Relaxed structures: GeSi3C3Sn

The amount of B in GeSi3C3Sn was varied, by putting it in place of one C atom (site 1 of 6) in cells of 32 and 16 atoms. In each cell the atoms and the lattice relaxed.

GeSi3C3Sn (Pm), relaxed in PBE (VASP):
{"group": "Pm", "cell": {"a": 5.987, "b": 3.35, "c": 11.371, "beta": 90.1}, "sites": [["C", "1a", 0.0135, 0, 0.5075], ["C", "1a", 0.6941, 0, 0.2525], ["C", "1b", 0.145, 0.5, 0.2759], ["C", "1b", 0.4675, 0.5, 0.5025], ["C", "1b", 0.5289, 0.5, 0.9876], ["C", "1b", 0.8145, 0.5, 0.7293], ["Ge", "1a", 0.016, 0, 0.007], ["Ge", "1a", 0.3169, 0, 0.7507], ["Si", "1a", 0.0003, 0, 0.2196], ["Si", "1a", 0.388, 0, 0.9485], ["Si", "1a", 0.9596, 0, 0.6752], ["Si", "1b", 0.1616, 0.5, 0.4497], ["Si", "1b", 0.5186, 0.5, 0.6654], ["Si", "1b", 0.8097, 0.5, 0.9073], ["Sn", "1a", 0.6614, 0, 0.4391], ["Sn", "1b", 0.5044, 0.5, 0.1864]]}

B substituting for C (site 1 of 6) in GeSi3C3Sn (Pm), 8.33% B, relaxed in r2SCAN (VASP):
32
Lattice="0 0 -6.6619 -0.0008 5.9851 -3.331 11.3292 0.0106 3.331" pbc="T T T"
Ge 0.101 0.061 -6.663
Sn 4.982 3.988 -6.66
C 2.862 4.171 -6.663
Si 7.64 5.762 -6.685
C 3.077 0.906 -4.996
Si 5.054 0.995 -4.996
C 5.653 2.804 -4.996
Sn 2.113 3.046 -4.996
Si 7.494 3.131 -4.996
C 11.255 3.101 -4.996
Si 10.357 4.796 -4.996
B 8.297 4.904 -4.996
C 5.72 0.11 -3.351
Ge 8.487 1.897 -3.367
Si 2.473 0.018 -3.322
Ge 0.101 0.061 -3.33
Si 10.738 2.277 -3.336
Sn 4.982 3.988 -3.333
C 2.862 4.171 -3.33
Si 7.64 5.762 -3.308
C 3.124 0.906 -1.665
Si 5.099 0.994 -1.665
C 5.709 2.827 -1.665
Sn 2.141 3.028 -1.665
Si 7.562 3.114 -1.665
C 11.188 3.135 -1.665
Si 10.284 4.837 -1.665
C 8.265 4.881 -1.665
Si 2.473 0.018 -0.009
C 5.72 0.11 0.02
Ge 8.487 1.897 0.036
Si 10.738 2.277 0.005

B substituting for C (site 1 of 6) in GeSi3C3Sn (Pm), 8.33% B, relaxed in PBE (VASP):
32
Lattice="0 0 -6.6967 0.0002 6.0237 -3.3483 11.4065 0.0127 3.3483" pbc="T T T"
Ge 0.103 0.068 -6.696
Sn 5.017 4.012 -6.695
C 2.884 4.201 -6.698
Si 7.69 5.791 -6.72
C 3.106 0.907 -5.023
Si 5.091 0.998 -5.023
C 5.692 2.817 -5.023
Sn 2.126 3.067 -5.023
C 11.33 3.131 -5.023
Si 7.54 3.154 -5.023
Si 10.416 4.829 -5.023
B 8.349 4.935 -5.023
C 5.761 0.112 -3.368
Ge 8.55 1.904 -3.388
Si 10.815 2.306 -3.353
Si 2.497 0.02 -3.339
Ge 0.103 0.068 -3.349
Sn 5.017 4.012 -3.35
C 2.884 4.201 -3.347
Si 7.69 5.791 -3.325
C 3.153 0.909 -1.674
Si 5.137 0.998 -1.674
C 5.749 2.84 -1.674
Sn 2.155 3.05 -1.674
Si 7.611 3.134 -1.674
C 11.259 3.167 -1.674
C 8.315 4.911 -1.674
Si 10.342 4.872 -1.674
Si 2.497 0.02 -0.009
C 5.761 0.112 0.02
Ge 8.55 1.904 0.04
Si 10.815 2.306 0.005

B substituting for C (site 1 of 6) in GeSi3C3Sn (Pm), 16.7% B, relaxed in r2SCAN (VASP):
16
Lattice="0 0 -3.3239 -0.0011 -6.0062 0 -11.422 -0.0143 0" pbc="T T T"
C -8.293 -5.102 -1.662
Si -6.322 -5.017 -1.662
C -5.711 -3.197 -1.662
Sn -9.271 -2.971 -1.662
Si -3.871 -2.877 -1.662
C -0.087 -2.902 -1.662
Si -0.988 -1.204 -1.662
B -3.045 -1.103 -1.662
Ge -11.284 -5.959 0
Si -8.918 -5.992 0
C -5.682 -5.895 0
Ge -2.863 -4.131 0
Si -0.592 -3.746 0
Sn -6.407 -2.005 0
C -8.534 -1.827 0
Si -3.76 -0.235 0

B substituting for C (site 1 of 6) in GeSi3C3Sn (Pm), 16.7% B, relaxed in PBE (VASP):
16
Lattice="0 0 -3.3407 -0.0044 -6.0446 0 -11.4953 -0.0207 0" pbc="T T T"
C -8.343 -5.141 -1.67
Si -6.363 -5.055 -1.67
C -5.749 -3.226 -1.67
Sn -9.333 -2.991 -1.67
Si -3.9 -2.896 -1.67
C -0.092 -2.913 -1.67
Si -1.009 -1.213 -1.67
B -3.071 -1.114 -1.67
Ge -11.359 -6 0
Si -8.972 -6.031 0
C -5.72 -5.935 0
Ge -2.881 -4.169 0
Si -0.595 -3.76 0
Sn -6.448 -2.023 0
C -8.588 -1.839 0
Si -3.786 -0.251 0
